Magnetic moments of Li2MnO3 (C2/m)

The starting structure is Materials Project mp-18988.

VASP relaxed the atoms and the lattice in PBE+U, with PBE PAW potentials (Li_sv, O, Mn_pv), a 520 eV cutoff, Gaussian smearing of 0.05 eV, U = 3.9 eV on Mn d and 6×6×5 k-points along the computed cell's own vectors. r2SCAN was run once at that geometry, with no U, from the same starting spins. The spins are collinear and spin–orbit coupling is left out, so no moment has an orbital part. An atom's moment is the part within a sphere round it, so the atoms' moments needn't add up to the cell's. In a test, such moments on V to Ni lay typically 0.2 to 0.4 μB from measured ordered moments. In a test, a search of spin orders like the one below ended with antiparallel spins for three in four known antiferromagnets, and with parallel ones for seven in eight ferromagnets.

Computing times, on virtual CPUs of a shared Intel Xeon server
Method | k-points | Work | Runs | Total CPU time
PBE+U (VASP) | 6×6×5 | 1 cell of 12 atoms, relaxed | 5 | 41 min
r2SCAN (VASP) | 6×6×5 | 1 cell of 12 atoms, fixed geometry | 1 | 11 min
A total includes any relaxation, mostly from another method's geometry, and further runs for band edges, spin states, other properties or references, whose cells and meshes can differ.

The PBE+U formation energy is against the pure elements, each relaxed by the same method but with no U on Mn. It includes the fitted corrections of Wang et al. (2021) that the Materials Project uses: −0.687 eV for each O and −1.668 eV for each Mn. In a test on known compounds, such values lay typically 0.05 eV per atom from measured enthalpies, and over 0.18 in one case of ten. It doesn't show whether the crystal is stable against other compounds.

Property | Method and value
Net spin moment of the 12-atom cell | PBE+U gives 6.00 μB, r2SCAN gives 5.99 μB
Formation energy | PBE+U gives −2.196 eV/atom
Volume | PBE+U gives 8.58 Å³ per atom

In PBE+U the state given has parallel spins, and a gap at the computed k-points. Its spins started with sizes of 5 μB on Mn. The crystal was first relaxed from a start with parallel spins, and two other patterns of signs were then tried at that geometry. The first state is the one given. The nearest other had antiparallel spins that cancel, and lay within 1 meV per atom of Mn of it, above or below. So small a difference leaves the true order open. The relaxation kept the symmetry of the atoms and their starting spins. Any distortions of under 0.02 Å were then averaged out.

The crystal is monoclinic (C2/m). Its 12-atom cell in JSON:
{"lattice_angstrom": [[2.4963, -4.3151, -0.0011], [2.4963, 4.3151, -0.0011], [-1.6908, 0.0, 4.7811]], "species": ["Li", "Li", "Li", "Li", "O", "O", "O", "O", "O", "O", "Mn", "Mn"], "fractional": [[0.5, 0.5, 0.0], [0.0, 0.0, 0.5], [0.3382, 0.6618, 0.5], [0.6618, 0.3382, 0.5], [0.2193, 0.2193, 0.2282], [0.7807, 0.7807, 0.7718], [0.9328, 0.5757, 0.2243], [0.4243, 0.0672, 0.7757], [0.0672, 0.4243, 0.7757], [0.5757, 0.9328, 0.2243], [0.8329, 0.1671, 0.0], [0.1671, 0.8329, 0.0]]}

Spin moments in μB, in the same order of atoms:
PBE+U: 0.00 0.00 0.00 0.00 −0.04 −0.04 −0.04 −0.04 −0.04 −0.04 3.09 3.09
r2SCAN: 0.00 0.00 0.00 0.00 0.02 0.02 0.02 0.02 0.02 0.02 2.88 2.88

The measured ordered moment of Mn is 2.29 μB at 10 K (Balamurugan et al., 2014; one of 2 reports; it includes the orbital moment), while PBE+U gives 3.09 μB. The measured magnetic order is antiferromagnetic at 10 K (Balamurugan et al., 2014). The measured formation enthalpy is −2.13 eV/atom (quoted by Hoang, 2017; it is an enthalpy at finite temperature), while PBE+U gives −2.196 eV/atom.